Relaxed structures: GeSi2N4

In GeSi2N4, a fraction x of the Ge atoms was replaced by Hf. Every composition used one cell of 14 atoms with 2 of these sites, and the atoms and the lattice relaxed.

HfGeSi4N8 (I-4), relaxed in PBE (Quantum ESPRESSO):
{"group": "I-4", "cell": {"a": 6.778, "c": 6.686}, "sites": [["Ge", "2a", 0, 0, 0], ["Hf", "2c", 0, 0.5, 0.25], ["N", "8g", 0.04, 0.2355, 0.8471], ["N", "8g", 0.0428, 0.2541, 0.4145], ["Si", "8g", 0.1073, 0.7529, 0.6258]]}

HfSi2N4 (I-42d), relaxed in PBE (Quantum ESPRESSO):
{"group": "I-42d", "cell": {"a": 7.132, "c": 5.853}, "sites": [["Hf", "4a", 0, 0, 0], ["N", "16e", 0.0459, 0.2231, 0.3715], ["Si", "8d", 0.0887, 0.75, 0.625]]}
